BeHg3Te4 (P-4m2)

BeHg3Te4 was built from BeZn3Te4 (P-4m2; itself made from ZnTe by substitution) by replacing Zn by Hg.

How was it computed?
r2SCAN: meta-GGA DFT (VASP), gave the structure
HSE06: hybrid DFT (VASP), at the r2SCAN geometry
PBEsol: plane-wave DFT (VASP), relaxed for itself
SevenNet-0: machine-learned potential, relaxed for itself

Computing times, on virtual CPUs of a shared AMD EPYC server
Method | k-points | One run
r2SCAN (VASP) | 9×9×3 | not given
r2SCAN (GPAW) | 9×9×3 | 3.7 min on 8 CPUs
PBEsol (VASP) | 9×9×3 | not given
MS2 (GPAW) | 9×9×3 | 4.3 min on 4 CPUs
HSE06 (VASP) | 5×5×2 | not given
B3LYP (VASP) | 5×5×2 | not given
SevenNet-0 | n/a | under 1 s on 1 CPU
One run is the wall time to compute the 8-atom cell from scratch, at fixed geometry with those k-points, plus any analysis of its bands, orbitals and charges, which differs between methods.

Spin-orbit coupling is left out of the properties listed below, though the crystal holds Hg and Te.

Where are the atoms?
The crystal is tetragonal (P-4m2). Its primitive cell in fractional coordinates:
a, b, c = 4.439, 4.439, 12.976 Å; α, β, γ = 90°, 90°, 90°
Be 0.5 0.5 0
Hg 0 0 0.2315
Hg 0.5 0.5 0.5
Hg 0 0 0.7685
Te 0 0.5 0.3657
Te 0.5 0 0.6343
Te 0 0.5 0.904
Te 0.5 0 0.096

Be has 4 Te at 2.55 Å; Hg has 4 Te at 2.82 to 2.83 Å.

What is known of its stability?
At 0 K, SevenNet-0 finds no imaginary vibration in a supercell of 32 atoms.

What does the calculation predict?
Property | Method and value
Band gap (eV) | r2SCAN gives 0.17, HSE06 gives 0.56, PBEsol gives 0.00
Formation energy (eV/atom) | r2SCAN gives −0.215, PBEsol gives −0.151, SevenNet-0 gives −0.205
Volume per atom (Å³) | r2SCAN gives 31.97, PBEsol gives 31.11, SevenNet-0 gives 32.60
Bulk modulus (GPa) | SevenNet-0 gives 40

The r2SCAN gap is so narrow that the bands may be crossed or inverted. In GPAW, r2SCAN gives a band gap of 0.27 eV. The hybrid B3LYP in the program VASP disagrees on the band gap, giving 0.81 eV. mBJ in the program VASP has no result, as it failed a test of convergence.